Relaxed structures: GaSbBr6

Biaxial strain was applied to a sheet of GaSbBr6 in its plane. Positive strain is tensile. Only the atoms relaxed in the strained cells.

A sheet of GaSbBr6, relaxed in PBE (VASP):
8
Lattice="6.9375 -0.0013 0 -3.4676 6.0086 0 0 0 16.0902" pbc="T T F"
Br -0.342 0.942 6.509
Br 2.722 2.829 6.509
Br -0.644 5.24 6.509
Ga 1.735 1.001 8.045
Sb 1.735 5.006 8.045
Br 3.811 0.942 9.581
Br 0.748 2.829 9.581
Br -2.823 5.241 9.581

A sheet of GaSbBr6, +1.5% biaxial strain in its plane, relaxed in PBE (VASP):
8
Lattice="7.0416 -0.0013 0 -3.5197 6.0988 0 0 0 16.0902" pbc="T T F"
Br -0.329 0.925 6.519
Br 2.727 2.871 6.519
Br -0.635 5.351 6.519
Ga 1.761 1.016 8.045
Sb 1.761 5.081 8.045
Br 3.85 0.924 9.571
Br 0.795 2.872 9.571
Br -2.883 5.351 9.571

A sheet of GaSbBr6, +3% biaxial strain in its plane, relaxed in PBE (VASP):
8
Lattice="7.1456 -0.0013 0 -3.5717 6.1889 0 0 0 16.0902" pbc="T T F"
Br -0.316 0.908 6.529
Br 2.731 2.914 6.529
Br -0.627 5.461 6.529
Ga 1.787 1.031 8.045
Sb 1.787 5.157 8.045
Br 3.889 0.907 9.561
Br 0.843 2.914 9.561
Br -2.944 5.461 9.561

A sheet of GaSbBr6, +6% biaxial strain in its plane, relaxed in PBE (VASP):
8
Lattice="7.3537 -0.0013 0 -3.6757 6.3692 0 0 0 16.0902" pbc="T T F"
Br -0.292 0.874 6.545
Br 2.742 3 6.545
Br -0.61 5.679 6.545
Ga 1.839 1.061 8.045
Sb 1.839 5.307 8.045
Br 3.969 0.873 9.546
Br 0.936 3 9.546
Br -3.065 5.679 9.546
